Relaxed structures: Mg2NiAl

A uniaxial stress strained Mg2NiAl along [1-100]. Positive strain is tensile. Indices refer to the conventional cell of the ordered crystal (P63/mmc). The atoms and the rest of the lattice relaxed, so that the only stress is the imposed one.

Mg2NiAl (P63/mmc), -1.5% uniaxial strain along [1-100], relaxed in r2SCAN:
{"group": "Cmcm", "cell": {"a": 4.27, "b": 7.242, "c": 8.552}, "sites": [["Al", "4c", 0, 0.0034, 0.75], ["Mg", "8f", 0, 0.3318, 0.0823], ["Ni", "4c", 0, 0.3368, 0.75]]}

Mg2NiAl (P63/mmc), -1.5% uniaxial strain along [1-100], relaxed in PBEsol:
{"group": "Cmcm", "cell": {"a": 4.27, "b": 7.243, "c": 8.484}, "sites": [["Al", "4c", 0, 0.0033, 0.75], ["Mg", "8f", 0, 0.3317, 0.0811], ["Ni", "4c", 0, 0.3369, 0.75]]}

Mg2NiAl (P63/mmc), -1.5% uniaxial strain along [1-100], relaxed in HSE06:
{"group": "Cmcm", "cell": {"a": 4.295, "b": 7.276, "c": 8.476}, "sites": [["Al", "4c", 0, 0.0041, 0.75], ["Mg", "8f", 0, 0.3316, 0.0816], ["Ni", "4c", 0, 0.3371, 0.75]]}

Mg2NiAl (P63/mmc), -0.75% uniaxial strain along [1-100], relaxed in r2SCAN:
{"group": "Cmcm", "cell": {"a": 4.258, "b": 7.297, "c": 8.535}, "sites": [["Al", "4c", 0, 0.0017, 0.75], ["Mg", "8f", 0, 0.3325, 0.0821], ["Ni", "4c", 0, 0.3351, 0.75]]}

Mg2NiAl (P63/mmc), -0.75% uniaxial strain along [1-100], relaxed in PBEsol:
{"group": "Cmcm", "cell": {"a": 4.258, "b": 7.298, "c": 8.466}, "sites": [["Al", "4c", 0, 0.0016, 0.75], ["Mg", "8f", 0, 0.3325, 0.0809], ["Ni", "4c", 0, 0.3351, 0.75]]}

Mg2NiAl (P63/mmc), -0.75% uniaxial strain along [1-100], relaxed in HSE06:
{"group": "Cmcm", "cell": {"a": 4.283, "b": 7.332, "c": 8.46}, "sites": [["Al", "4c", 0, 0.0022, 0.75], ["Mg", "8f", 0, 0.3324, 0.0816], ["Ni", "4c", 0, 0.3354, 0.75]]}

Mg2NiAl (P63/mmc), +0.75% uniaxial strain along [1-100], relaxed in r2SCAN:
{"group": "Cmcm", "cell": {"a": 4.231, "b": 7.407, "c": 8.505}, "sites": [["Al", "4c", 0, 0.0017, 0.75], ["Mg", "8f", 0, 0.3341, 0.5818], ["Ni", "4c", 0, 0.3316, 0.25]]}

Mg2NiAl (P63/mmc), +0.75% uniaxial strain along [1-100], relaxed in PBEsol:
{"group": "Cmcm", "cell": {"a": 4.231, "b": 7.408, "c": 8.433}, "sites": [["Al", "4c", 0, 0.0017, 0.75], ["Mg", "8f", 0, 0.3341, 0.5806], ["Ni", "4c", 0, 0.3315, 0.25]]}

Mg2NiAl (P63/mmc), +0.75% uniaxial strain along [1-100], relaxed in HSE06:
{"group": "Cmcm", "cell": {"a": 4.247, "b": 7.442, "c": 8.442}, "sites": [["Al", "4c", 0, 0.0022, 0.75], ["Mg", "8f", 0, 0.3342, 0.5814], ["Ni", "4c", 0, 0.3313, 0.25]]}

Mg2NiAl (P63/mmc), +1.5% uniaxial strain along [1-100], relaxed in r2SCAN:
{"group": "Cmcm", "cell": {"a": 4.217, "b": 7.463, "c": 8.491}, "sites": [["Al", "4c", 0, 0.0035, 0.75], ["Mg", "8f", 0, 0.3349, 0.5817], ["Ni", "4c", 0, 0.3298, 0.25]]}

Mg2NiAl (P63/mmc), +1.5% uniaxial strain along [1-100], relaxed in PBEsol:
{"group": "Cmcm", "cell": {"a": 4.216, "b": 7.463, "c": 8.42}, "sites": [["Al", "4c", 0, 0.0034, 0.75], ["Mg", "8f", 0, 0.335, 0.5805], ["Ni", "4c", 0, 0.3295, 0.25]]}

Mg2NiAl (P63/mmc), +1.5% uniaxial strain along [1-100], relaxed in HSE06:
{"group": "Cmcm", "cell": {"a": 4.232, "b": 7.498, "c": 8.431}, "sites": [["Al", "4c", 0, 0.0042, 0.75], ["Mg", "8f", 0, 0.3351, 0.5812], ["Ni", "4c", 0, 0.3295, 0.25]]}

Mg2NiAl (P63/mmc), +1.5% uniaxial strain along [1-100], other dimensions held, relaxed in r2SCAN:
{"group": "Cmcm", "cell": {"a": 4.245, "b": 7.463, "c": 8.52}, "sites": [["Al", "4c", 0, 0.0024, 0.75], ["Mg", "8f", 0, 0.3344, 0.5819], ["Ni", "4c", 0, 0.3309, 0.25]]}

Mg2NiAl (P63/mmc), +1.5% uniaxial strain along [1-100], other dimensions held, relaxed in PBEsol:
{"group": "Cmcm", "cell": {"a": 4.245, "b": 7.463, "c": 8.449}, "sites": [["Al", "4c", 0, 0.0024, 0.75], ["Mg", "8f", 0, 0.3344, 0.5807], ["Ni", "4c", 0, 0.3308, 0.25]]}

Mg2NiAl (P63/mmc), +1.5% uniaxial strain along [1-100], other dimensions held, relaxed in HSE06:
{"group": "Cmcm", "cell": {"a": 4.265, "b": 7.498, "c": 8.452}, "sites": [["Al", "4c", 0, 0.0028, 0.75], ["Mg", "8f", 0, 0.3345, 0.5814], ["Ni", "4c", 0, 0.3308, 0.25]]}
